Tetragonal TlGaAs2 from first principles

TlGaAs2 was built from TlInBi2 (P4/mmm; itself made from TlBi by substitution) by replacing Bi by As, then replacing In by Ga.

The geometry is from PBEsol (GPAW, 550 eV cutoff) under symmetry constraints. Values from the machine-learned potential PET-MAD-S 1.6, r2SCAN (VASP) and PBE (VASP) follow a separate relaxation.

Computing times, on virtual CPUs of a shared server
Method | k-points | One run
PBEsol (GPAW) | 10×10×6 | 1.9 min on 2 CPUs
PBE (VASP) | 10×10×6 | not given
r2SCAN (VASP) | 10×10×6 | not given
PET-MAD-S 1.6 | n/a | under 1 s on 1 CPU
One run is the wall time to compute the 4-atom cell from scratch, at fixed geometry with those k-points, plus any analysis of its bands, orbitals and charges, which differs between methods.

A machine-learned potential finds that this structure, once disturbed, distorts and gains at least 102 meV per atom. The density of states is a broadened average over interpolated bands, and can be 20% or more from the value at the Fermi level itself. The Fermi velocity is from interpolated bands, which at times puts it 10 to 20% too low.

Tetragonal, P4/mmm (No. 123), with a = 3.598 Å, c = 6.796 Å
Ga 1a (0, 0, 0)
Tl 1b (0, 0, 1/2)
As 2h (1/2, 1/2, 0.182)

Property | PBEsol | PET-MAD-S 1.6 | r2SCAN | PBE
Formation energy (eV/atom) | 0.088 | 0.115 | n/a | 0.090
Volume per atom (Å³) | 21.99 | 23.18 | 23.34 | 23.92
Density of states at E_F (states/eV per atom) | 0.39 | n/a | 0.35 | 0.38
Mean Fermi velocity (10⁵ m/s) | 8.8 | n/a | 9.1 | 8.7

It has no band gap in PBEsol.

At 0 K, PET-MAD-S 1.6 finds it unstable against strain. In PBEsol it is unstable against its elements.